Magnetic moments of Mo10RuFe4 (Amm2)

The starting structure is that of Mo2Ru (P42/mnm), with the Ru on one of its sites replaced by Fe.

VASP relaxed the atoms and the lattice in PBE, with PBE PAW potentials (Fe_pv, Mo_pv, Ru_pv), a 520 eV cutoff, Gaussian smearing of 0.1 eV and 3×3×6 k-points along the computed cell's own vectors. The spins are collinear and spin–orbit coupling is left out, so no moment has an orbital part. An atom's moment is the part within a sphere round it, so the atoms' moments needn't add up to the cell's. In a test, such moments on V to Ni lay typically 0.2 to 0.4 μB from measured ordered moments. In a test, a search of spin orders like the one below ended with antiparallel spins for three in four known antiferromagnets, and with parallel ones for seven in eight ferromagnets.

Computing times, on virtual CPUs of a shared Intel Xeon server
Method | k-points | Work | Runs | Total CPU time
PBE (VASP) | 3×3×6 | 1 cell of 30 atoms, relaxed | 8 | 19 h
A total includes any relaxation, mostly from another method's geometry, and further runs for band edges, spin states, other properties or references, whose cells and meshes can differ.

The relaxed crystal lies within 0.1 Å of the higher symmetry P42/mnm. In a test of crystals so near a higher symmetry, about one in twenty had stopped over 1 meV per atom short of its minimum. The PBE formation energy is against the pure elements, each relaxed by the same method, and has no fitted corrections. In a test on known compounds, such values lay typically 0.05 eV per atom from measured enthalpies, and over 0.18 in one case of ten.

Property | Method and value
Net spin moment of the 30-atom cell | PBE gives 5.03 μB
Formation energy | PBE gives 0.032 eV/atom
Volume | PBE gives 14.35 Å³ per atom

In PBE the state given has antiparallel spins that don't cancel, and no gap or one of under 0.1 eV. Its spins started with sizes of 3 μB on Fe. The crystal was first relaxed from a start with parallel spins, and two other patterns of signs were then tried at that geometry. The lower lay 4 meV per atom of Fe below the first state, so it was relaxed in its turn and is the one given. The first had parallel spins, with a net moment of 11.11 μB for this cell. So small a difference leaves the true order open. The relaxation kept the symmetry of the atoms and their starting spins. Any distortions of under 0.02 Å were then averaged out. The crystal started in the space group P42/mnm and ended in Amm2. That change may belong to this one state at 0 K, and need not be seen in a sample.

As the formation energy is positive, the crystal is unstable against its elements in this method.

The crystal is orthorhombic, Amm2 (No. 38), with a = 4.902 Å, b = 13.254 Å, c = 13.251 Å. These and the sites are of the conventional cell, and the computed one has 30 atoms.

Element | Site | Position | Spin moment in PBE (μB)
Fe | 4e | 1/2, 0.3359, 0.0937 | 1.51
Fe | 4e | 1/2, 0.1648, 0.4073 | 1.43
Fe | 4d | 0, 0.0930, 0.1642 | 1.38
Fe | 4d | 0, 0.4044, 0.3342 | −1.62
Mo | 2b | 1/2, 0, 0.1052 | −0.02
Mo | 2b | 1/2, 0, 0.8939 | −0.08
Mo | 4d | 0, 0.3938, 0.0004 | 0.01
Mo | 4e | 1/2, 0.1675, 0.2058 | 0.04
Mo | 4e | 1/2, 0.3323, 0.2950 | −0.02
Mo | 4d | 0, 0.2045, 0.3323 | −0.03
Mo | 4d | 0, 0.2945, 0.1679 | 0.01
Mo | 4c | 0.2504, 0, 0.3172 | −0.06
Mo | 4c | 0.2501, 0, 0.6813 | 0.03
Mo | 8f | 0.2506, 0.1817, 0.0008 | −0.05
Ru | 2b | 1/2, 0, 0.4991 | 0.04
Ru | 2a | 0, 0, 0.9996 | −0.07